Crystal record: Li2RbBiI6 (Fm-3m)

This crystal was built from Cs2RbBiI6 (Fm-3m) by replacing Cs by Li.

Method
Structure relaxed by PBEsol in the program GPAW. Also run on that structure: the hybrid PBE0 (VASP). Relaxed separately: the machine-learned potential SevenNet-0.

Computing times, on virtual CPUs of a shared server
Method | k-points | One run
PBEsol (GPAW) | 4×4×4 | 2.1 min on 2 CPUs
r2SCAN (VASP) | 4×4×4 | not given
PBE0 (VASP) | 2×2×2 | not given
SevenNet-0 | n/a | under 1 s on 1 CPU
One run is the wall time to compute the 10-atom cell from scratch, at fixed geometry with those k-points, plus any analysis of its bands, orbitals and charges, which differs between methods.

A machine-learned potential finds that this structure, once disturbed, distorts and gains at least 342 meV per atom. Spin-orbit coupling is left out of the properties listed below, though the crystal holds Bi and I. The formation energy's elemental references include the I2 molecule.

Structure
The crystal is cubic (Fm-3m). Its primitive cell in JSON:
{"lattice_angstrom": [[0.0, 6.3717, 6.3717], [6.3717, 0.0, 6.3717], [6.3717, 6.3717, 0.0]], "species": ["Rb", "I", "I", "I", "I", "I", "I", "Li", "Li", "Bi"], "fractional": [[0.5, 0.5, 0.5], [0.7626, 0.2374, 0.2374], [0.2374, 0.2374, 0.7626], [0.2374, 0.7626, 0.7626], [0.2374, 0.7626, 0.2374], [0.7626, 0.2374, 0.7626], [0.7626, 0.7626, 0.2374], [0.75, 0.75, 0.75], [0.25, 0.25, 0.25], [0.0, 0.0, 0.0]]}

Properties
Property | Method and value
Band gap (eV) | PBEsol gives 2.39, PBE0 gives 3.83
Formation energy (eV/atom) | PBEsol gives −0.790, SevenNet-0 gives −0.759
Volume per atom (Å³) | PBEsol gives 51.74, SevenNet-0 gives 53.19
Bulk modulus (GPa) | SevenNet-0 gives 21

In PBEsol the gap is direct; the valence edge is mainly I p; the conduction edge is mainly Li s and I s.

Stability
At 0 K, PBEsol finds it unstable, with imaginary vibration at the zone centre (down to 147i cm⁻¹).